Relaxed structures: HgZnS2

Biaxial strain was applied to HgZnS2 in the (010) plane. Positive strain is tensile. Indices refer to the conventional cell of the ordered crystal (Cm). The atoms and the rest of the lattice relaxed, so that the only stress is the imposed one.

HgZnS2 (Cm), relaxed in r2SCAN (VASP):
{"group": "Cm", "cell": {"a": 14.777, "b": 3.966, "c": 9.621, "beta": 105.46}, "sites": [["Hg", "2a", 0.056, 0, 0.5949], ["Hg", "2a", 0.2768, 0.5, 0.5524], ["Hg", "2a", 0.4427, 0, 0.9035], ["S", "2a", 0.1049, 0.5, 0.0843], ["S", "2a", 0.1603, 0.5, 0.7046], ["S", "2a", 0.2631, 0, 0.3806], ["S", "2a", 0.3092, 0, 0.0235], ["S", "2a", 0.4332, 0.5, 0.7373], ["S", "2a", 0.4825, 0.5, 0.3238], ["Zn", "2a", 0.113, 0, 0.2188], ["Zn", "2a", 0.2205, 0.5, 0.9565], ["Zn", "2a", 0.3877, 0, 0.2698]]}

HgZnS2 (Cm), relaxed in PBEsol (VASP):
{"group": "Cm", "cell": {"a": 14.68, "b": 3.946, "c": 9.538, "beta": 105.45}, "sites": [["Hg", "2a", 0.0564, 0, 0.5965], ["Hg", "2a", 0.2768, 0.5, 0.5512], ["Hg", "2a", 0.4432, 0, 0.9029], ["S", "2a", 0.1046, 0.5, 0.0844], ["S", "2a", 0.1602, 0.5, 0.7035], ["S", "2a", 0.263, 0, 0.3807], ["S", "2a", 0.3094, 0, 0.0228], ["S", "2a", 0.4328, 0.5, 0.737], ["S", "2a", 0.4824, 0.5, 0.3248], ["Zn", "2a", 0.1123, 0, 0.2195], ["Zn", "2a", 0.2208, 0.5, 0.9567], ["Zn", "2a", 0.388, 0, 0.27]]}

HgZnS2 (Cm), relaxed in PBEsol+D3(BJ) (SIESTA):
{"group": "Cm", "cell": {"a": 14.589, "b": 3.919, "c": 9.507, "beta": 105.38}, "sites": [["Hg", "2a", 0.0572, 0, 0.5937], ["Hg", "2a", 0.2775, 0.5, 0.5532], ["Hg", "2a", 0.4426, 0, 0.9026], ["S", "2a", 0.1038, 0.5, 0.0841], ["S", "2a", 0.1602, 0.5, 0.7036], ["S", "2a", 0.2627, 0, 0.3824], ["S", "2a", 0.3095, 0, 0.0226], ["S", "2a", 0.4343, 0.5, 0.7367], ["S", "2a", 0.4821, 0.5, 0.3242], ["Zn", "2a", 0.1125, 0, 0.2194], ["Zn", "2a", 0.2203, 0.5, 0.9572], ["Zn", "2a", 0.3872, 0, 0.2702]]}

HgZnS2 (Cm), -1.5% biaxial strain in the (010) plane, relaxed in r2SCAN (VASP):
{"group": "Cm", "cell": {"a": 14.555, "b": 4.031, "c": 9.478, "beta": 105.46}, "sites": [["Hg", "2a", 0.0576, 0, 0.5929], ["Hg", "2a", 0.2786, 0.5, 0.552], ["Hg", "2a", 0.4434, 0, 0.9029], ["S", "2a", 0.1061, 0.5, 0.0891], ["S", "2a", 0.1584, 0.5, 0.7023], ["S", "2a", 0.2638, 0, 0.3844], ["S", "2a", 0.3067, 0, 0.0205], ["S", "2a", 0.4355, 0.5, 0.7416], ["S", "2a", 0.4798, 0.5, 0.3205], ["Zn", "2a", 0.1128, 0, 0.2195], ["Zn", "2a", 0.2201, 0.5, 0.9559], ["Zn", "2a", 0.3872, 0, 0.2684]]}

HgZnS2 (Cm), -1.5% biaxial strain in the (010) plane, relaxed in PBEsol (VASP):
{"group": "Cm", "cell": {"a": 14.46, "b": 4.011, "c": 9.395, "beta": 105.45}, "sites": [["Hg", "2a", 0.0577, 0, 0.5943], ["Hg", "2a", 0.2784, 0.5, 0.551], ["Hg", "2a", 0.444, 0, 0.9026], ["S", "2a", 0.106, 0.5, 0.0893], ["S", "2a", 0.1581, 0.5, 0.7012], ["S", "2a", 0.2638, 0, 0.3847], ["S", "2a", 0.3069, 0, 0.0196], ["S", "2a", 0.435, 0.5, 0.7415], ["S", "2a", 0.4797, 0.5, 0.3213], ["Zn", "2a", 0.1123, 0, 0.2199], ["Zn", "2a", 0.2206, 0.5, 0.956], ["Zn", "2a", 0.3875, 0, 0.2685]]}

HgZnS2 (Cm), -1.5% biaxial strain in the (010) plane, relaxed in PBEsol+D3(BJ) (SIESTA):
{"group": "Cm", "cell": {"a": 14.371, "b": 3.999, "c": 9.364, "beta": 105.39}, "sites": [["Hg", "2a", 0.0588, 0, 0.5892], ["Hg", "2a", 0.2825, 0.5, 0.5555], ["Hg", "2a", 0.4432, 0, 0.904], ["S", "2a", 0.1055, 0.5, 0.091], ["S", "2a", 0.1578, 0.5, 0.6988], ["S", "2a", 0.2637, 0, 0.3883], ["S", "2a", 0.305, 0, 0.0177], ["S", "2a", 0.4392, 0.5, 0.7443], ["S", "2a", 0.4776, 0.5, 0.3186], ["Zn", "2a", 0.1126, 0, 0.2207], ["Zn", "2a", 0.2185, 0.5, 0.9545], ["Zn", "2a", 0.3855, 0, 0.2673]]}

HgZnS2 (Cm), -0.75% biaxial strain in the (010) plane, relaxed in r2SCAN (VASP):
{"group": "Cm", "cell": {"a": 14.665, "b": 3.998, "c": 9.55, "beta": 105.46}, "sites": [["Hg", "2a", 0.0566, 0, 0.5939], ["Hg", "2a", 0.2776, 0.5, 0.5522], ["Hg", "2a", 0.4432, 0, 0.9035], ["S", "2a", 0.1056, 0.5, 0.0867], ["S", "2a", 0.1592, 0.5, 0.7034], ["S", "2a", 0.2636, 0, 0.3826], ["S", "2a", 0.308, 0, 0.0219], ["S", "2a", 0.4342, 0.5, 0.7395], ["S", "2a", 0.4813, 0.5, 0.3222], ["Zn", "2a", 0.113, 0, 0.2193], ["Zn", "2a", 0.2204, 0.5, 0.956], ["Zn", "2a", 0.3875, 0, 0.2689]]}

HgZnS2 (Cm), -0.75% biaxial strain in the (010) plane, relaxed in PBEsol (VASP):
{"group": "Cm", "cell": {"a": 14.57, "b": 3.978, "c": 9.467, "beta": 105.45}, "sites": [["Hg", "2a", 0.0571, 0, 0.5955], ["Hg", "2a", 0.2776, 0.5, 0.551], ["Hg", "2a", 0.4435, 0, 0.9027], ["S", "2a", 0.1052, 0.5, 0.0867], ["S", "2a", 0.1593, 0.5, 0.7025], ["S", "2a", 0.2633, 0, 0.3826], ["S", "2a", 0.3082, 0, 0.0213], ["S", "2a", 0.4338, 0.5, 0.7391], ["S", "2a", 0.4811, 0.5, 0.3232], ["Zn", "2a", 0.1123, 0, 0.2196], ["Zn", "2a", 0.2207, 0.5, 0.9564], ["Zn", "2a", 0.3879, 0, 0.2694]]}

HgZnS2 (Cm), -0.75% biaxial strain in the (010) plane, relaxed in PBEsol+D3(BJ) (SIESTA):
{"group": "Cm", "cell": {"a": 14.481, "b": 3.958, "c": 9.435, "beta": 105.39}, "sites": [["Hg", "2a", 0.0585, 0, 0.5912], ["Hg", "2a", 0.2806, 0.5, 0.5546], ["Hg", "2a", 0.4424, 0, 0.9031], ["S", "2a", 0.1043, 0.5, 0.0873], ["S", "2a", 0.1594, 0.5, 0.7013], ["S", "2a", 0.2629, 0, 0.3852], ["S", "2a", 0.3071, 0, 0.0205], ["S", "2a", 0.4373, 0.5, 0.7405], ["S", "2a", 0.4797, 0.5, 0.3215], ["Zn", "2a", 0.1123, 0, 0.2198], ["Zn", "2a", 0.2192, 0.5, 0.9558], ["Zn", "2a", 0.3862, 0, 0.2691]]}

HgZnS2 (Cm), +0.75% biaxial strain in the (010) plane, relaxed in r2SCAN (VASP):
{"group": "Cm", "cell": {"a": 14.887, "b": 3.936, "c": 9.694, "beta": 105.46}, "sites": [["Hg", "2a", 0.0557, 0, 0.5956], ["Hg", "2a", 0.2762, 0.5, 0.5526], ["Hg", "2a", 0.4422, 0, 0.9033], ["S", "2a", 0.1042, 0.5, 0.0821], ["S", "2a", 0.1614, 0.5, 0.7058], ["S", "2a", 0.2626, 0, 0.3789], ["S", "2a", 0.3104, 0, 0.025], ["S", "2a", 0.4325, 0.5, 0.7351], ["S", "2a", 0.4836, 0.5, 0.3253], ["Zn", "2a", 0.1129, 0, 0.2184], ["Zn", "2a", 0.2207, 0.5, 0.9572], ["Zn", "2a", 0.3877, 0, 0.2708]]}

HgZnS2 (Cm), +0.75% biaxial strain in the (010) plane, relaxed in PBEsol (VASP):
{"group": "Cm", "cell": {"a": 14.791, "b": 3.915, "c": 9.61, "beta": 105.45}, "sites": [["Hg", "2a", 0.0556, 0, 0.5972], ["Hg", "2a", 0.2762, 0.5, 0.5517], ["Hg", "2a", 0.443, 0, 0.9034], ["S", "2a", 0.1042, 0.5, 0.0824], ["S", "2a", 0.161, 0.5, 0.7043], ["S", "2a", 0.2627, 0, 0.3792], ["S", "2a", 0.3105, 0, 0.0239], ["S", "2a", 0.432, 0.5, 0.7353], ["S", "2a", 0.4835, 0.5, 0.3261], ["Zn", "2a", 0.1125, 0, 0.2195], ["Zn", "2a", 0.2208, 0.5, 0.9566], ["Zn", "2a", 0.388, 0, 0.2705]]}

HgZnS2 (Cm), +0.75% biaxial strain in the (010) plane, relaxed in PBEsol+D3(BJ) (SIESTA):
{"group": "Cm", "cell": {"a": 14.7, "b": 3.883, "c": 9.578, "beta": 105.39}, "sites": [["Hg", "2a", 0.0564, 0, 0.5951], ["Hg", "2a", 0.276, 0.5, 0.553], ["Hg", "2a", 0.4425, 0, 0.9025], ["S", "2a", 0.1032, 0.5, 0.0815], ["S", "2a", 0.1612, 0.5, 0.7051], ["S", "2a", 0.2624, 0, 0.3802], ["S", "2a", 0.3111, 0, 0.0243], ["S", "2a", 0.4328, 0.5, 0.734], ["S", "2a", 0.4837, 0.5, 0.3261], ["Zn", "2a", 0.1126, 0, 0.2192], ["Zn", "2a", 0.2207, 0.5, 0.9579], ["Zn", "2a", 0.3876, 0, 0.271]]}

HgZnS2 (Cm), +1.5% biaxial strain in the (010) plane, relaxed in r2SCAN (VASP):
{"group": "Cm", "cell": {"a": 14.998, "b": 3.908, "c": 9.766, "beta": 105.46}, "sites": [["Hg", "2a", 0.0547, 0, 0.5962], ["Hg", "2a", 0.2757, 0.5, 0.5531], ["Hg", "2a", 0.4425, 0, 0.9043], ["S", "2a", 0.1041, 0.5, 0.0808], ["S", "2a", 0.1619, 0.5, 0.7061], ["S", "2a", 0.2625, 0, 0.3776], ["S", "2a", 0.3112, 0, 0.0255], ["S", "2a", 0.4317, 0.5, 0.7338], ["S", "2a", 0.4844, 0.5, 0.3263], ["Zn", "2a", 0.1131, 0, 0.2193], ["Zn", "2a", 0.2205, 0.5, 0.9565], ["Zn", "2a", 0.3877, 0, 0.2705]]}

HgZnS2 (Cm), +1.5% biaxial strain in the (010) plane, relaxed in PBEsol (VASP):
{"group": "Cm", "cell": {"a": 14.901, "b": 3.886, "c": 9.681, "beta": 105.45}, "sites": [["Hg", "2a", 0.0548, 0, 0.5976], ["Hg", "2a", 0.2757, 0.5, 0.5523], ["Hg", "2a", 0.4429, 0, 0.904], ["S", "2a", 0.1038, 0.5, 0.0806], ["S", "2a", 0.1617, 0.5, 0.7049], ["S", "2a", 0.2624, 0, 0.3779], ["S", "2a", 0.3115, 0, 0.0249], ["S", "2a", 0.4313, 0.5, 0.7338], ["S", "2a", 0.4844, 0.5, 0.3272], ["Zn", "2a", 0.1127, 0, 0.2196], ["Zn", "2a", 0.2208, 0.5, 0.9564], ["Zn", "2a", 0.388, 0, 0.2708]]}

HgZnS2 (Cm), +1.5% biaxial strain in the (010) plane, relaxed in PBEsol+D3(BJ) (SIESTA):
{"group": "Cm", "cell": {"a": 14.809, "b": 3.847, "c": 9.649, "beta": 105.39}, "sites": [["Hg", "2a", 0.0555, 0, 0.5961], ["Hg", "2a", 0.2751, 0.5, 0.5531], ["Hg", "2a", 0.442, 0, 0.903], ["S", "2a", 0.1026, 0.5, 0.0791], ["S", "2a", 0.1621, 0.5, 0.706], ["S", "2a", 0.2621, 0, 0.3783], ["S", "2a", 0.3123, 0, 0.0259], ["S", "2a", 0.4316, 0.5, 0.732], ["S", "2a", 0.4852, 0.5, 0.3277], ["Zn", "2a", 0.1128, 0, 0.219], ["Zn", "2a", 0.2206, 0.5, 0.9577], ["Zn", "2a", 0.388, 0, 0.2719]]}

HgZnS2 (Cm), +1.5% biaxial strain in the (010) plane, other dimensions held, relaxed in r2SCAN (VASP):
{"group": "Cm", "cell": {"a": 14.998, "b": 3.966, "c": 9.766, "beta": 105.46}, "sites": [["Hg", "2a", 0.0556, 0, 0.5971], ["Hg", "2a", 0.2763, 0.5, 0.552], ["Hg", "2a", 0.4428, 0, 0.9033], ["S", "2a", 0.1044, 0.5, 0.0824], ["S", "2a", 0.1613, 0.5, 0.7051], ["S", "2a", 0.2626, 0, 0.3789], ["S", "2a", 0.3105, 0, 0.0245], ["S", "2a", 0.4319, 0.5, 0.7353], ["S", "2a", 0.4835, 0.5, 0.326], ["Zn", "2a", 0.1129, 0, 0.2191], ["Zn", "2a", 0.2207, 0.5, 0.9565], ["Zn", "2a", 0.3876, 0, 0.2698]]}

HgZnS2 (Cm), +1.5% biaxial strain in the (010) plane, other dimensions held, relaxed in PBEsol (VASP):
{"group": "Cm", "cell": {"a": 14.901, "b": 3.946, "c": 9.681, "beta": 105.45}, "sites": [["Hg", "2a", 0.0558, 0, 0.5986], ["Hg", "2a", 0.2764, 0.5, 0.5512], ["Hg", "2a", 0.4431, 0, 0.9029], ["S", "2a", 0.1041, 0.5, 0.0823], ["S", "2a", 0.1611, 0.5, 0.7038], ["S", "2a", 0.2625, 0, 0.3792], ["S", "2a", 0.3107, 0, 0.0238], ["S", "2a", 0.4316, 0.5, 0.7354], ["S", "2a", 0.4835, 0.5, 0.3269], ["Zn", "2a", 0.1124, 0, 0.2195], ["Zn", "2a", 0.2209, 0.5, 0.9564], ["Zn", "2a", 0.388, 0, 0.2702]]}

HgZnS2 (Cm), +1.5% biaxial strain in the (010) plane, other dimensions held, relaxed in PBEsol+D3(BJ) (SIESTA):
{"group": "Cm", "cell": {"a": 14.809, "b": 3.919, "c": 9.649, "beta": 105.39}, "sites": [["Hg", "2a", 0.0563, 0, 0.5972], ["Hg", "2a", 0.2761, 0.5, 0.5518], ["Hg", "2a", 0.4426, 0, 0.9024], ["S", "2a", 0.1032, 0.5, 0.0814], ["S", "2a", 0.1612, 0.5, 0.704], ["S", "2a", 0.2624, 0, 0.3802], ["S", "2a", 0.3111, 0, 0.0242], ["S", "2a", 0.432, 0.5, 0.7345], ["S", "2a", 0.4839, 0.5, 0.3273], ["Zn", "2a", 0.1126, 0, 0.2189], ["Zn", "2a", 0.2207, 0.5, 0.9571], ["Zn", "2a", 0.388, 0, 0.271]]}
